Tetragonal NiCu2Al3 from first principles

The starting structure is that of AlCu (Pm-3m), with 1/3 of the Cu replaced by Ni in one ordered arrangement.

VASP relaxed the cell in PBEsol, with PBE PAW potentials (Al, Ni, Cu), a 500 eV cutoff, Gaussian smearing of 0.1 eV. A copy was also relaxed with the machine-learned potential PET-OMat-S.

Computing times, on virtual CPUs of a shared server
Method | k-points | One run
PBEsol (VASP) | 13×13×4 | 1.8 min on 1 CPU
r2SCAN (VASP) | 13×13×4 | 3.8 min on 2 CPUs
PET-OMat-S | n/a | under 1 s on 1 CPU
One run is the wall time to compute the 6-atom cell from scratch, at fixed geometry with those k-points, plus any analysis of its bands, orbitals and charges, which differs between methods.

The properties listed below are for a state with no moment on Ni. The plasma energy is the unscreened one, from the bands' slopes on the Fermi surface, which was sampled on a fine grid of its own, and not on the k-mesh. It is not the plasmon's energy, which is shifted by transitions between bands. Among metals that have been measured, Drude fits to optical data mostly come within 10% of such values for simple and noble metals. They are up to about 40% lower for transition metals and their compounds, and lower still for strongly correlated ones. The mean over directions is a root mean square. The product ρλ of resistivity and mean free path follows from the Fermi surface alone, which was sampled on a fine grid of its own, and not on the k-mesh. It assumes one mean free path λ for all electrons, and gives neither ρ nor λ by itself. The smaller it is, the less resistivity a thin film's or wire's surfaces add. As a guide to real films it is rough: among metals that have been measured, fits to resistivity against thickness match it for some, and are larger for most, at times tenfold. The mean over directions is a harmonic one.

The crystal is tetragonal, P4/mmm (No. 123), with a = 2.953 Å, c = 8.579 Å. Its sites are Al 1a (0, 0, 0), 2g (0, 0, 0.342); Ni 1d (1/2, 1/2, 1/2); Cu 2h (1/2, 1/2, 0.169).

Method | Formation energy (eV/atom) | Volume per atom (Å³) | Drude plasma energy (mean over directions), in eV | Resistivity times mean free path, ρλ (mean over directions), in 10⁻¹⁶ Ω m²
PBEsol | −0.365 | 12.47 | 6.41 | 11.7
PET-OMat-S | −0.353 | 12.76 | n/a | n/a

It has no band gap in PBEsol. The force field EAM disagrees on the volume per atom, giving 14.49 Å³.

At 0 K, PET-OMat-S finds no imaginary vibration in a supercell of 24 atoms.